Crystal record: CaYRh4Sn2 (P-6m2)

The starting structure is a calculated one from the Open Quantum Materials Database.

Method
Structure relaxed by r2SCAN in our DFT code. Also run on that structure: the hybrid HSE06 (our DFT code). Relaxed separately: PBEsol (our DFT code) and the machine-learned potential PET-OMat-S.

Computing times, on virtual CPUs of a shared AMD EPYC server
Method | k-points | One run
r2SCAN (our DFT code) | 11×11×5 | 87 s on 1 CPU
r2SCAN (GPAW) | 11×11×5 | not given
PBEsol (our DFT code) | 11×11×5 | 51 s on 1 CPU
r2SCAN+SOC (our DFT code) | 11×11×5 | 86 s on 2 CPUs
HSE06 (our DFT code) | 10×10×5 | 52 s on 12 CPUs
HSE12 (our DFT code) | 10×10×5 | 61 s on 12 CPUs
PET-OMat-S | n/a | under 1 s on 1 CPU
PBEsol+DMFT (w2dynamics) | 8×8×4 | not given
One run is the wall time to compute the 8-atom cell from scratch, at fixed geometry with those k-points, plus any analysis of its bands, orbitals and charges, which differs between methods. DMFT's k-points and times are for primitive cells, which can have fewer atoms, and one run covers its bands and all the iterations of its loop.

HSE06 tends to make a metal's bands too wide and its moments too large, so a GGA is often nearer to measurement. The density of states is a broadened average over interpolated bands, and can be 20% or more from the value at the Fermi level itself.

Structure
The crystal is hexagonal (P-6m2). Its primitive cell in POSCAR format:
CaYRh4Sn2
1.0
4.4604 0 0
-2.2302 3.8628 0
0 0 9.1648
Ca Y Rh Sn
1 1 4 2
Direct
0 0 0
0.3333 0.6667 0.5
0 0 0.3366
0 0 0.6634
0.3333 0.6667 0.1844
0.3333 0.6667 0.8156
0.6667 0.3333 0.2534
0.6667 0.3333 0.7466

Properties
Property | r2SCAN | HSE06 | PBEsol | PET-OMat-S
Formation energy (eV/atom) | −0.662 | n/a | −0.611 | −0.607
Volume per atom (Å³) | 19.74 | n/a | 19.18 | 20.18
Bulk modulus (GPa) | n/a | n/a | 91 | 83
Density of states at E_F (states/eV per atom) | 0.59 | 0.48 | 0.66 | n/a
Shear modulus (GPa) | n/a | n/a | 42 | 36
Debye temperature from elasticity (K) | n/a | n/a | 278 | 261
Highest phonon at Γ (cm⁻¹) | n/a | n/a | 210 | 196

It has no band gap in r2SCAN. It has none in HSE06 or HSE12 either. Dynamical mean-field theory (PBEsol+DMFT in w2dynamics; U = 4.5 eV and J = 0.67 eV on Rh d) describes the paramagnet at 600 K. Such results depend on U and J. The paramagnet is a Fermi liquid. It has a mass enhancement of 1.1 and no large unscreened d moment.

Stability
At 0 K, PBEsol finds no imaginary vibration at the zone centre.